Relaxed structures: SrMg2H6

Films of SrMg2H6 were cut with (11-20) or (10-11) faces. Each has the bulk's composition, and bare surfaces. Indices refer to the conventional cell of the ordered crystal (P-31m). The in-plane lattice was held at the bulk's, and all atoms relaxed.

The (11-20) surface of SrMg2H6 (P-31m), 10.2 Å film, relaxed in HSE06 (VASP):
36
Lattice="5.1321 0 0 0 8.8906 0 0 0 22.5993" pbc="T T F"
H 1.279 2.886 6.6
H 1.279 6.004 6.6
H 0.735 0 7.304
H 3.167 0 7.548
Mg 1.977 1.49 7.492
Mg 1.977 7.4 7.492
Sr 5.025 4.445 7.877
H 3.588 2.442 8.382
H 3.588 6.449 8.382
H 1.272 1.749 9.242
H 1.767 4.445 9.219
H 1.272 7.141 9.242
Sr 4.684 0 9.456
Mg 2.629 2.948 10.044
Mg 2.629 5.942 10.044
H 3.954 4.445 10.35
H 3.479 1.462 10.914
H 3.479 7.429 10.914
H 1.653 2.984 11.685
H 1.653 5.907 11.685
H 1.178 0 12.25
Mg 2.503 1.497 12.555
Mg 2.503 7.393 12.555
Sr 0.448 4.445 13.143
H 3.365 0 13.38
H 3.86 2.696 13.357
H 3.86 6.195 13.357
H 1.544 2.003 14.218
H 1.544 6.887 14.218
Sr 0.107 0 14.723
Mg 3.155 2.955 15.107
H 1.965 4.445 15.051
Mg 3.155 5.935 15.107
H 4.397 4.445 15.296
H 3.853 1.559 15.999
H 3.853 7.332 15.999

The (11-20) surface of SrMg2H6 (P-31m), 10.2 Å film, relaxed in PBEsol (VASP):
36
Lattice="5.067 0 0 0 8.8705 0 0 0 22.5993" pbc="T T F"
H 1.272 2.927 6.629
H 1.272 5.943 6.629
H 0.676 0 7.298
H 3.132 0 7.515
Mg 1.935 1.489 7.492
Mg 1.935 7.381 7.492
Sr 4.935 4.435 7.922
H 3.605 2.367 8.414
H 3.605 6.504 8.414
H 1.86 4.435 9.104
H 1.253 1.733 9.259
H 1.253 7.137 9.259
Sr 4.586 0 9.436
Mg 2.628 2.933 10.046
Mg 2.628 5.937 10.046
H 3.969 4.435 10.355
H 3.443 1.429 10.939
H 3.443 7.441 10.939
H 1.624 3.006 11.661
H 1.624 5.864 11.661
H 1.098 0 12.245
Mg 2.439 1.502 12.553
Mg 2.439 7.368 12.553
Sr 0.481 4.435 13.163
H 3.814 2.702 13.34
H 3.814 6.169 13.34
H 3.207 0 13.496
H 1.462 2.068 14.185
H 1.462 6.802 14.185
Sr 0.132 0 14.677
Mg 3.132 2.946 15.107
H 1.935 4.435 15.085
Mg 3.132 5.924 15.107
H 4.391 4.435 15.302
H 3.795 1.508 15.971
H 3.795 7.363 15.971

The (11-20) surface of SrMg2H6 (P-31m), 10.2 Å film, relaxed in r2SCAN (VASP):
36
Lattice="5.1123 0 0 0 8.8836 0 0 0 22.5993" pbc="T T F"
H 1.291 2.884 6.597
H 1.291 6 6.597
H 0.747 0 7.314
Mg 1.986 1.489 7.494
Mg 1.986 7.395 7.494
H 3.168 0 7.555
Sr 5.007 4.442 7.875
H 3.583 2.428 8.392
H 3.583 6.455 8.392
H 1.271 1.765 9.234
H 1.79 4.442 9.207
H 1.271 7.118 9.234
Sr 4.682 0 9.472
Mg 2.624 2.944 10.045
Mg 2.624 5.94 10.045
H 3.95 4.442 10.371
H 3.464 1.462 10.921
H 3.464 7.422 10.921
H 1.648 2.98 11.678
H 1.648 5.904 11.678
H 1.162 0 12.228
Mg 2.488 1.498 12.554
Mg 2.488 7.386 12.554
Sr 0.43 4.442 13.127
H 3.323 0 13.392
H 3.841 2.677 13.365
H 3.841 6.207 13.365
H 1.53 2.013 14.207
H 1.53 6.87 14.207
Sr 0.106 0 14.724
H 1.944 4.442 15.044
Mg 3.126 2.953 15.106
Mg 3.126 5.93 15.106
H 4.366 4.442 15.286
H 3.821 1.558 16.002
H 3.821 7.326 16.002

The (10-11) surface of SrMg2H6 (P-31m), 10.0 Å film, relaxed in HSE06 (VASP):
27
Lattice="7.2583 0.0142 0 -1.8244 4.7978 0 0 0 21.943" pbc="T T F"
H 6.732 1.011 6.493
H 1.805 2.825 6.582
Mg 0.02 2.692 7.124
H 5.314 3.038 7.298
Sr 3.542 1.429 7.635
H -0.014 4.54 7.729
Mg 5.322 4.793 8.058
H 3.418 4.743 8.568
H 0.283 1.801 8.785
H 3.25 2.256 9.847
H 5.458 4.117 9.928
Mg 3.565 4.108 10.391
H 1.654 4.4 10.696
Sr -0.072 2.719 10.971
H 5.461 1.052 11.247
Mg 3.55 1.344 11.552
H 1.657 1.335 12.015
H 3.865 3.196 12.096
H -0.426 3.636 13.158
H 3.697 0.709 13.375
Mg 1.793 0.659 13.885
H -0.13 0.897 14.214
Sr 3.573 4.022 14.308
H 1.801 2.413 14.645
Mg -0.163 2.745 14.819
H 5.311 2.626 15.361
H 0.383 4.441 15.45

The (10-11) surface of SrMg2H6 (P-31m), 10.0 Å film, relaxed in PBEsol (VASP):
27
Lattice="7.2044 -0.0001 0 -1.8203 4.787 0 0 0 21.943" pbc="T T F"
H 6.626 1.016 6.508
H 1.814 2.831 6.604
Mg 0.022 2.711 7.133
H 5.268 3.037 7.31
Sr 3.544 1.425 7.648
H -0.015 4.566 7.72
Mg 7.092 0 8.069
H 3.371 4.709 8.575
H 0.278 1.815 8.795
H 3.21 2.238 9.844
H 5.429 4.11 9.935
Mg 3.533 4.089 10.396
H 1.624 4.378 10.692
Sr -0.076 2.71 10.971
H 5.427 1.043 11.251
Mg 3.518 1.332 11.547
H 1.622 1.311 12.008
H 3.841 3.183 12.099
H -0.43 3.606 13.148
H 3.68 0.712 13.368
Mg 1.78 0.634 13.874
H -0.138 0.855 14.223
Sr 3.508 3.995 14.295
H 1.783 2.383 14.633
Mg -0.175 2.71 14.81
H 5.237 2.59 15.339
H 0.425 4.405 15.435

The (10-11) surface of SrMg2H6 (P-31m), 10.0 Å film, relaxed in r2SCAN (VASP):
27
Lattice="7.2416 0.01 0 -1.823 4.7941 0 0 0 21.943" pbc="T T F"
H 6.697 1.021 6.506
H 1.796 2.855 6.585
Mg 0.01 2.708 7.129
H 5.301 3.053 7.307
Sr 3.549 1.414 7.624
H -0.025 4.547 7.74
Mg 5.306 4.799 8.071
H 3.419 4.748 8.587
H 0.279 1.812 8.776
H 3.248 2.255 9.846
H 5.443 4.127 9.935
Mg 3.555 4.102 10.397
H 1.651 4.399 10.685
Sr -0.073 2.716 10.971
H 5.445 1.043 11.258
Mg 3.54 1.34 11.546
H 1.652 1.315 12.008
H 3.847 3.187 12.097
H -0.426 3.62 13.167
H 3.677 0.694 13.356
Mg 1.79 0.643 13.872
H -0.121 0.885 14.203
Sr 3.546 4.027 14.319
H 1.795 2.389 14.636
Mg -0.156 2.724 14.814
H 5.299 2.586 15.358
H 0.398 4.421 15.437
